Triclinic AlInGa4P4Sb2 from first principles

AlInGa4P4Sb2 was built from InGa2P2Sb (Cm; itself made from GaP by substitution) by replacing 50% of the In by Al in an ordered pattern.

Method
The geometry is from HSE06 (our DFT code, 420 eV cutoff). Values from r2SCAN (our DFT code) follow a separate relaxation.

Computing times, on virtual CPUs of a shared AMD EPYC server
Method | k-points | One run
HSE06 (our DFT code) | 3×3×3 | 1.7 min on 2 CPUs
r2SCAN (our DFT code) | 5×5×4 | 2.8 min on 1 CPU
r2SCAN+SOC (our DFT code) | 5×5×4 | 2.8 min on 4 CPUs
DD-r2SCANH (VASP) | 3×3×2 | not given
One run is the wall time to compute the 12-atom cell from scratch, at fixed geometry with those k-points, plus any analysis of its bands, orbitals and charges, which differs between methods. One run of DD-r2SCANH (VASP) leaves out the run for its permittivity. Semilocal runs correct the energies, forces and stresses of HSE06 (our DFT code) for a coarse k-mesh, and a single run's time leaves them out.

Spin-orbit coupling is left out of the properties listed below, though the crystal holds Sb. The formation energy's elemental references include orthorhombic P.

Properties
Property | Method and value
Band gap (eV) | HSE06 gives 1.42, r2SCAN gives 1.04
Formation energy (eV/atom) | HSE06 gives −0.389, r2SCAN gives −0.393
Volume per atom (Å³) | HSE06 gives 23.82, r2SCAN gives 23.76
Harmonic-mean electron mass (m_e) | r2SCAN gives 0.235

SOGGA in the program VASP disagrees on the formation energy, giving −0.220 eV/atom. All-electron LDA in the program FLEUR disagrees on the band gap, giving 0.56 eV.

Stability
At 0 K, HSE06 finds no imaginary vibration at the zone centre.

Structure
data_AlInGa4P4Sb2
_symmetry_space_group_name_H-M 'P1'
_symmetry_Int_Tables_number 1
_cell_length_a 7.037
_cell_length_b 7.048
_cell_length_c 7.054
_cell_angle_alpha 99.73
_cell_angle_beta 99.55
_cell_angle_gamma 119.88
loop_
_atom_site_label
_atom_site_fract_x
_atom_site_fract_y
_atom_site_fract_z
P1 0.3722 0.3686 0.1073
P2 0.894 0.8891 0.6312
P3 0.038 0.7121 0.1261
P4 0.5404 0.1958 0.6306
Ga1 0.6644 0.3503 0.9924
Ga2 0.1626 0.8552 0.491
Ga3 0.3136 0.6523 0.0169
Ga4 0.8159 0.1478 0.5182
Al1 0.024 0.9968 0.9906
In1 0.5203 0.4961 0.4914
Sb1 0.194 0.5451 0.6276
Sb2 0.7106 0.0407 0.1268